ZnGa2SnN4 (Pm)

The starting structure is that of GaAlN2 (P3m1), with Al replaced by equal parts of Zn and Sn in one ordered arrangement.

How was it computed?
The geometry is from r2SCAN (VASP, 520 eV cutoff) under symmetry constraints. Single-point runs followed with G0W0@PBE (VASP). Values from PBEsol (VASP) follow a separate relaxation.

Computing times, on virtual CPUs of a shared Intel Xeon server
Method | k-points | One run
r2SCAN (VASP) | 5×8×5 | 4.2 min on 2 CPUs
PBEsol (VASP) | 5×8×5 | 2.1 min on 1 CPU
LAK (VASP) | 5×8×5 | 2.7 min on 6 CPUs
HSEsol (VASP) | 3×5×3 | 3.5 min on 8 CPUs
G0W0@PBE (VASP) | 2×4×2 | 13 min on 12 CPUs
One run is the wall time to compute the 8-atom cell from scratch, at fixed geometry with those k-points, plus any analysis of its bands, orbitals and charges, which differs between methods.

The G0W0@PBE gap is rough, as its k-mesh is coarse.

Where are the atoms?
Monoclinic, Pm (No. 6), with a = 5.356 Å, b = 3.287 Å, c = 5.668 Å, β = 90.0°
N 1a (0.132, 0, 0.660), 1a (0.609, 0, 0.002), 1b (0.134, 1/2, 0.171), 1b (0.611, 1/2, 0.502)
Zn 1b (0.992, 1/2, 0.506)
Ga 1a (0.492, 0, 0.656), 1b (0.501, 1/2, 0.178)
Sn 1a (0.001, 0, 0.993)

Zn has 4 N at 2.00 to 2.05 Å; Ga has 4 N at 1.93 to 2.06 Å; Sn has 4 N at 2.01 to 2.10 Å.

What does the calculation predict?
Band gap (eV): r2SCAN gives 0.61, G0W0@PBE gives 0.97, PBEsol gives 0.23
Formation energy (eV/atom): r2SCAN gives −0.349, PBEsol gives −0.308
Volume per atom (Å³): r2SCAN gives 12.47, PBEsol gives 12.39
Harmonic-mean electron mass (m_e): r2SCAN gives 0.109
Harmonic-mean hole mass (m_e): r2SCAN gives 0.34

In r2SCAN the gap is direct; the valence edge is mainly N p. The hybrid HSEsol in the program VASP disagrees on the band gap, giving 1.44 eV.

What is known of its stability?
At 0 K, the machine-learned potential PET-OMAD-S finds no imaginary vibration in a supercell of 32 atoms.